Ru4Al3Si (Im-3m)

Ru4Al3Si was built from RuAl (Pm-3m) by replacing 25% of the Al by Si in an ordered pattern.

We optimised the atoms and lattice with plane-wave PBEsol in VASP, keeping the symmetry. For comparison we relaxed it with the machine-learned potential PET-OMAD-S.

Computing times, on virtual CPUs of a shared server
Method | k-points | One run
PBEsol (VASP) | 10×10×10 | 86 s on 1 CPU
r2SCAN (VASP) | 10×10×10 | 3 min on 1 CPU
PET-OMAD-S | n/a | under 1 s on 1 CPU
One run is the wall time to compute the 8-atom cell from scratch, at fixed geometry with those k-points, plus any analysis of its bands, orbitals and charges, which differs between methods.

The thermal expansion is from quasi-harmonic theory to first order, for the perfect crystal. Against 85 measured crystals, PBEsol's mean coefficient was typically 8% off in insulators and 12% in metals, mostly too low, and one time in ten a quarter off or more. The phonons were computed in supercells, with k-meshes of their own and a smearing of 0.3 eV. The learned potential's expansion is only a rough guide: typically 10% off PBEsol's, and at times a third or more. A metal's electrons add a small part, which the learned potential leaves out. The heat capacity is that of harmonic phonons and any free electrons at the static lattice, with the work of expansion. Against 97 measured crystals, PBEsol's heat capacity was typically 1.5% off, and one time in ten 5% or more.

The crystal is cubic (Im-3m). Its primitive cell in POSCAR format:
Ru4Al3Si
1.0
2.9527 2.9527 2.9527
-2.9527 2.9527 -2.9527
-2.9527 -2.9527 2.9527
Si Al Ru
1 3 4
Direct
0 0 0
0 0.5 0.5
0.5 0 0.5
0.5 0.5 0
0.5 0 0
0.5 0.5 0.5
0 0 0.5
0 0.5 0

Property | Method and value
Formation energy (eV/atom) | PBEsol gives −0.693, PET-OMAD-S gives −0.694
Volume per atom (Å³) | PBEsol gives 12.87, PET-OMAD-S gives 12.84
Mean linear thermal expansion coefficient at 300 K (10⁻⁶/K) | PBEsol gives 7.99, PET-OMAD-S gives 8.72
Heat capacity at constant pressure at 300 K (J/(K·mol of atoms)) | PBEsol gives 22.8, PET-OMAD-S gives 22.5

It has no band gap in PBEsol, and the states at the Fermi level are mainly Ru d.

At 0 K, PBEsol finds no imaginary vibration at the zone centre. Its PBEsol energy of mixing from RuAl and RuSi in the Pm-3m structure is −40 meV/atom.